Relaxed structures: MoSe2

Biaxial strain was applied to a sheet of MoSe2 in its plane. Positive strain is tensile. Only the atoms relaxed in the strained cells.

A sheet of MoSe2, relaxed in MS2 (GPAW):
3
Lattice="3.283 0 0 -1.6415 2.8432 0 0 0 16.3547" pbc="T T F"
Se 1.642 0.948 6.516
Mo 0 1.895 8.177
Se 1.642 0.948 9.839

A sheet of MoSe2, +0.75% biaxial strain in its plane, relaxed in r2SCAN (VASP):
3
Lattice="3.3446 0 0 -1.6723 2.8965 0 0 0 16.3547" pbc="T T F"
Se 1.672 0.965 6.53
Mo 0 1.931 8.177
Se 1.672 0.965 9.824

A sheet of MoSe2, +0.75% biaxial strain in its plane, relaxed in PBEsol (VASP):
3
Lattice="3.2933 0 0 -1.6466 2.8521 0 0 0 16.3547" pbc="T T F"
Se 1.647 0.951 6.521
Mo 0 1.901 8.177
Se 1.647 0.951 9.834

A sheet of MoSe2, +0.75% biaxial strain in its plane, relaxed in MS2 (GPAW):
3
Lattice="3.3076 0 0 -1.6538 2.8645 0 0 0 16.3547" pbc="T T F"
Se 1.654 0.955 6.524
Mo 0 1.91 8.177
Se 1.654 0.955 9.831

A sheet of MoSe2, +1.5% biaxial strain in its plane, relaxed in r2SCAN (VASP):
3
Lattice="3.3695 0 0 -1.6847 2.9181 0 0 0 16.3547" pbc="T T F"
Se 1.685 0.973 6.539
Mo 0 1.945 8.177
Se 1.685 0.973 9.816

A sheet of MoSe2, +1.5% biaxial strain in its plane, relaxed in PBEsol (VASP):
3
Lattice="3.3178 0 0 -1.6589 2.8733 0 0 0 16.3547" pbc="T T F"
Se 1.659 0.958 6.529
Mo 0 1.916 8.177
Se 1.659 0.958 9.825

A sheet of MoSe2, +1.5% biaxial strain in its plane, relaxed in MS2 (GPAW):
3
Lattice="3.3323 0 0 -1.6661 2.8858 0 0 0 16.3547" pbc="T T F"
Se 1.666 0.962 6.532
Mo 0 1.924 8.177
Se 1.666 0.962 9.822

A sheet of MoSe2, +2.25% biaxial strain in its plane, relaxed in r2SCAN (VASP):
3
Lattice="3.3944 0 0 -1.6972 2.9396 0 0 0 16.3547" pbc="T T F"
Se 1.697 0.98 6.546
Mo 0 1.96 8.177
Se 1.697 0.98 9.808

A sheet of MoSe2, +2.25% biaxial strain in its plane, relaxed in PBEsol (VASP):
3
Lattice="3.3423 0 0 -1.6712 2.8945 0 0 0 16.3547" pbc="T T F"
Se 1.671 0.965 6.538
Mo 0 1.93 8.177
Se 1.671 0.965 9.817

A sheet of MoSe2, +2.25% biaxial strain in its plane, relaxed in MS2 (GPAW):
3
Lattice="3.3569 0 0 -1.6784 2.9071 0 0 0 16.3547" pbc="T T F"
Se 1.678 0.969 6.54
Mo 0 1.938 8.177
Se 1.678 0.969 9.814
